Relaxed structures: PdSi

In PdSi, a fraction x of the Si atoms was replaced by Ge. Every composition used one cell of 8 atoms with 4 of these sites, and the atoms and the lattice relaxed.

PdSi (P213), relaxed in PBE:
{"group": "P2_13", "cell": {"a": 4.882}, "sites": [["Pd", "4a", 0.1605, 0.1605, 0.1605], ["Si", "4a", 0.1563, 0.3437, 0.6563]]}

Pd4Si3Ge (R3), relaxed in PBE:
{"group": "R3", "cell": {"a": 6.877, "c": 8.774}, "sites": [["Ge", "3a", 0, 0, 0.6533], ["Pd", "3a", 0, 0, 0.3318], ["Pd", "9b", 0.1019, 0.6993, 0.5582], ["Si", "9b", 0.0451, 0.2717, 0.1134]]}

Pd2SiGe (P21), relaxed in PBE:
{"group": "P2_1", "cell": {"a": 4.967, "b": 4.731, "c": 5.39, "beta": 96.29}, "sites": [["Ge", "2a", 0.1409, 0.6337, 0.0803], ["Pd", "2a", 0.1692, 0.8768, 0.5443], ["Pd", "2a", 0.3957, 0.1266, 0.1206], ["Si", "2a", 0.3373, 0.363, 0.5429]]}

PdGe (P213), relaxed in PBE:
{"group": "P2_13", "cell": {"a": 5.058}, "sites": [["Ge", "4a", 0.1624, 0.3376, 0.6624], ["Pd", "4a", 0.1569, 0.1569, 0.1569]]}
